Crystal record: RuW7 (Im-3m)

This crystal was derived from Fe (Im-3m) by replacing 12.5% of the Fe by Ru in an ordered pattern, then replacing Fe by W.

How was it computed?
GPAW relaxed the cell in PBEsol, with GPAW's PBE PAW data sets, plane waves to 650 eV, Gaussian smearing of 0.1 eV. A copy was also relaxed with the machine-learned potential SevenNet-l3i5.

Computing times, on virtual CPUs of a shared server
Method | k-points | One run
PBEsol (GPAW) | 9×9×9 | 53 s on 8 CPUs
r2SCAN (VASP) | 9×9×9 | not given
SevenNet-l3i5 | n/a | under 1 s on 1 CPU
One run is the wall time to compute the 8-atom cell from scratch, at fixed geometry with those k-points, plus any analysis of its bands, orbitals and charges, which differs between methods.

The density of states is a broadened average over interpolated bands, and can be 20% or more from the value at the Fermi level itself.

Where are the atoms?
{"space_group": "Im-3m (No. 229)", "abc_angstrom": [6.275, 6.275, 6.275], "angles": [90, 90, 90], "sites": [["Ru", "2a", 0, 0, 0], ["W", "8c", 0.25, 0.25, 0.25], ["W", "6b", 0, 0, 0.5]]}

What is known of its stability?
At 0 K, SevenNet-l3i5 finds no imaginary vibration in a supercell of 64 atoms. In PBEsol it is unstable against its elements.

What does the calculation predict?
Method | Formation energy (eV/atom) | Volume per atom (Å³) | Bulk modulus (GPa) | Density of states at E_F (states/eV per atom)
PBEsol | 0.088 | 15.44 | n/a | 0.72
SevenNet-l3i5 | 0.032 | 16.07 | 322 | n/a

It has no band gap in PBEsol, and the states at the Fermi level are mainly W d and Ru d.